Fe3OF5 (C2/m)

The starting structure is Materials Project mp-779913.

VASP relaxed the atoms and the lattice in PBE+U, with PBE PAW potentials (O, F, Fe_pv), a 520 eV cutoff, Gaussian smearing of 0.05 eV, U = 5.3 eV on Fe d and 4×4×3 k-points along the computed cell's own vectors. r2SCAN was run once at that geometry, with no U, from the same starting spins. The spins are collinear and spin–orbit coupling is left out, so no moment has an orbital part. An atom's moment is the part within a sphere round it, so the atoms' moments needn't add up to the cell's. In a test, such moments on V to Ni lay typically 0.2 to 0.4 μB from measured ordered moments. In a test, a search of spin orders like the one below ended with antiparallel spins for three in four known antiferromagnets, and with parallel ones for seven in eight ferromagnets.

Computing times, on virtual CPUs of a shared Intel Xeon server
Method | k-points | Work | Runs | Total CPU time
PBE+U (VASP) | 4×4×3 | 1 cell of 18 atoms, relaxed | 6 | 8.7 h
r2SCAN (VASP) | 4×4×3 | 1 cell of 18 atoms, fixed geometry | 1 | 90 min
A total includes any relaxation, mostly from another method's geometry, and further runs for band edges, spin states, other properties or references, whose cells and meshes can differ.

The PBE+U formation energy is against the pure elements, each relaxed by the same method but with no U on Fe. It includes the fitted corrections of Wang et al. (2021) that the Materials Project uses: −0.687 eV for each O, −0.462 eV for each F and −2.256 eV for each Fe. In a test on known compounds, such values lay typically 0.05 eV per atom from measured enthalpies, and over 0.18 in one case of ten. It doesn't show whether the crystal is stable against other compounds.

The crystal is monoclinic, C2/m (No. 12), with a = 9.285 Å, b = 6.848 Å, c = 7.400 Å, β = 110.3°. These and the sites are of the conventional cell, and the computed one has 18 atoms.

Element | Site | Position | Spin moment in PBE+U (μB) | Spin moment in r2SCAN (μB)
O | 4i | 0.0693, 0, 0.8760 | 0.27 | 0.23
F | 8j | 0.1603, 0.2961, 0.1777 | 0.02 | 0.00
F | 4h | 0, 0.2079, 1/2 | 0.00 | −0.01
F | 4i | 0.2536, 0, 0.4519 | 0.04 | 0.03
F | 4i | 0.3805, 0, 0.1881 | 0.03 | 0.02
Fe | 2b | 0, 1/2, 0 | −3.78 | −3.73
Fe | 4i | 0.1447, 0, 0.1531 | 4.31 | 4.05
Fe | 2d | 0, 1/2, 1/2 | 3.78 | 3.71
Fe | 4i | 0.1614, 0, 0.6747 | −3.72 | −3.72

Net spin moment of the 18-atom cell: PBE+U gives 2.00 μB, r2SCAN gives 1.25 μB
Formation energy: PBE+U gives −2.429 eV/atom
Volume: PBE+U gives 12.26 Å³ per atom

In PBE+U the state given has antiparallel spins that don't cancel, and a gap at the computed k-points. Its spins started with sizes of 5 μB on Fe. The crystal was first relaxed from a start with parallel spins, and two other patterns of signs were then tried at that geometry. The lower lay 59 meV per atom of Fe below the first state, so it was relaxed in its turn and is the one given. The first had parallel spins, with a net moment of 26.00 μB for this cell. An order that wasn't tried may lie lower. The relaxation kept the symmetry of the atoms and their starting spins. Any distortions of under 0.02 Å were then averaged out. r2SCAN reached another spin state than PBE+U did.